Relaxed structures: BeTe

A uniaxial stress strained BeTe along [110]. Positive strain is tensile. The atoms and the rest of the lattice relaxed, so that the only stress is the imposed one.

BeTe (P42/mnm), relaxed in r2SCAN+D4:
{"group": "P4_2/mnm", "cell": {"a": 6.85, "c": 4.001}, "sites": [["Be", "4f", 0.1692, 0.1692, 0], ["Te", "4g", 0.1906, 0.8094, 0]]}

BeTe (P42/mnm), -2% uniaxial strain along [110], relaxed in r2SCAN:
{"group": "Cmmm", "cell": {"a": 9.538, "b": 9.821, "c": 4.025}, "sites": [["Be", "4g", 0.1679, 0, 0], ["Be", "4j", 0, 0.3299, 0.5], ["Te", "4h", 0.191, 0.5, 0.5], ["Te", "4i", 0, 0.1914, 0]]}

BeTe (P42/mnm), -2% uniaxial strain along [110], relaxed in PBEsol:
{"group": "Cmmm", "cell": {"a": 9.452, "b": 9.738, "c": 3.991}, "sites": [["Be", "4g", 0.1678, 0, 0], ["Be", "4j", 0, 0.3298, 0.5], ["Te", "4h", 0.1908, 0.5, 0.5], ["Te", "4i", 0, 0.1914, 0]]}

BeTe (P42/mnm), -2% uniaxial strain along [110], relaxed in r2SCAN+D4:
{"group": "Cmmm", "cell": {"a": 9.493, "b": 9.779, "c": 4.013}, "sites": [["Be", "4g", 0.1676, 0, 0], ["Be", "4j", 0, 0.3301, 0.5], ["Te", "4h", 0.1914, 0.5, 0.5], ["Te", "4i", 0, 0.1919, 0]]}

BeTe (P42/mnm), -1% uniaxial strain along [110], relaxed in r2SCAN:
{"group": "Cmmm", "cell": {"a": 9.635, "b": 9.776, "c": 4.02}, "sites": [["Be", "4g", 0.1687, 0, 0], ["Be", "4j", 0, 0.3302, 0.5], ["Te", "4h", 0.1905, 0.5, 0.5], ["Te", "4i", 0, 0.1907, 0]]}

BeTe (P42/mnm), -1% uniaxial strain along [110], relaxed in PBEsol:
{"group": "Cmmm", "cell": {"a": 9.548, "b": 9.691, "c": 3.985}, "sites": [["Be", "4g", 0.1687, 0, 0], ["Be", "4j", 0, 0.3301, 0.5], ["Te", "4h", 0.1903, 0.5, 0.5], ["Te", "4i", 0, 0.1906, 0]]}

BeTe (P42/mnm), -1% uniaxial strain along [110], relaxed in r2SCAN+D4:
{"group": "Cmmm", "cell": {"a": 9.59, "b": 9.733, "c": 4.007}, "sites": [["Be", "4g", 0.1685, 0, 0], ["Be", "4j", 0, 0.3304, 0.5], ["Te", "4h", 0.1909, 0.5, 0.5], ["Te", "4i", 0, 0.1911, 0]]}

BeTe (P42/mnm), +1% uniaxial strain along [110], relaxed in r2SCAN:
{"group": "Cmmm", "cell": {"a": 9.687, "b": 9.83, "c": 4.009}, "sites": [["Be", "4h", 0.1689, 0.5, 0.5], ["Be", "4i", 0, 0.17, 0], ["Te", "4g", 0.1897, 0, 0], ["Te", "4j", 0, 0.3101, 0.5]]}

BeTe (P42/mnm), +1% uniaxial strain along [110], relaxed in PBEsol:
{"group": "Cmmm", "cell": {"a": 9.598, "b": 9.741, "c": 3.974}, "sites": [["Be", "4h", 0.1689, 0.5, 0.5], ["Be", "4i", 0, 0.17, 0], ["Te", "4g", 0.1895, 0, 0], ["Te", "4j", 0, 0.3103, 0.5]]}

BeTe (P42/mnm), +1% uniaxial strain along [110], relaxed in r2SCAN+D4:
{"group": "Cmmm", "cell": {"a": 9.641, "b": 9.784, "c": 3.996}, "sites": [["Be", "4h", 0.1687, 0.5, 0.5], ["Be", "4i", 0, 0.1698, 0], ["Te", "4g", 0.1901, 0, 0], ["Te", "4j", 0, 0.3097, 0.5]]}

BeTe (P42/mnm), +2% uniaxial strain along [110], relaxed in r2SCAN:
{"group": "Cmmm", "cell": {"a": 9.642, "b": 9.927, "c": 4.004}, "sites": [["Be", "4h", 0.1684, 0.5, 0.5], ["Be", "4i", 0, 0.1704, 0], ["Te", "4g", 0.1893, 0, 0], ["Te", "4j", 0, 0.3103, 0.5]]}

BeTe (P42/mnm), +2% uniaxial strain along [110], relaxed in PBEsol:
{"group": "Cmmm", "cell": {"a": 9.55, "b": 9.838, "c": 3.969}, "sites": [["Be", "4h", 0.1682, 0.5, 0.5], ["Be", "4i", 0, 0.1705, 0], ["Te", "4g", 0.1891, 0, 0], ["Te", "4j", 0, 0.3104, 0.5]]}

BeTe (P42/mnm), +2% uniaxial strain along [110], relaxed in r2SCAN+D4:
{"group": "Cmmm", "cell": {"a": 9.594, "b": 9.881, "c": 3.991}, "sites": [["Be", "4h", 0.1681, 0.5, 0.5], ["Be", "4i", 0, 0.1702, 0], ["Te", "4g", 0.1897, 0, 0], ["Te", "4j", 0, 0.3098, 0.5]]}

BeTe (P42/mnm), +2% uniaxial strain along [110], other dimensions held, relaxed in r2SCAN:
{"group": "Cmmm", "cell": {"a": 9.732, "b": 9.927, "c": 4.014}, "sites": [["Be", "4h", 0.169, 0.5, 0.5], ["Be", "4i", 0, 0.1704, 0], ["Te", "4g", 0.1888, 0, 0], ["Te", "4j", 0, 0.3109, 0.5]]}

BeTe (P42/mnm), +2% uniaxial strain along [110], other dimensions held, relaxed in PBEsol:
{"group": "Cmmm", "cell": {"a": 9.645, "b": 9.838, "c": 3.979}, "sites": [["Be", "4h", 0.169, 0.5, 0.5], ["Be", "4i", 0, 0.1704, 0], ["Te", "4g", 0.1886, 0, 0], ["Te", "4j", 0, 0.3111, 0.5]]}

BeTe (P42/mnm), +2% uniaxial strain along [110], other dimensions held, relaxed in r2SCAN+D4:
{"group": "Cmmm", "cell": {"a": 9.687, "b": 9.881, "c": 4.001}, "sites": [["Be", "4h", 0.1688, 0.5, 0.5], ["Be", "4i", 0, 0.1702, 0], ["Te", "4g", 0.1892, 0, 0], ["Te", "4j", 0, 0.3105, 0.5]]}
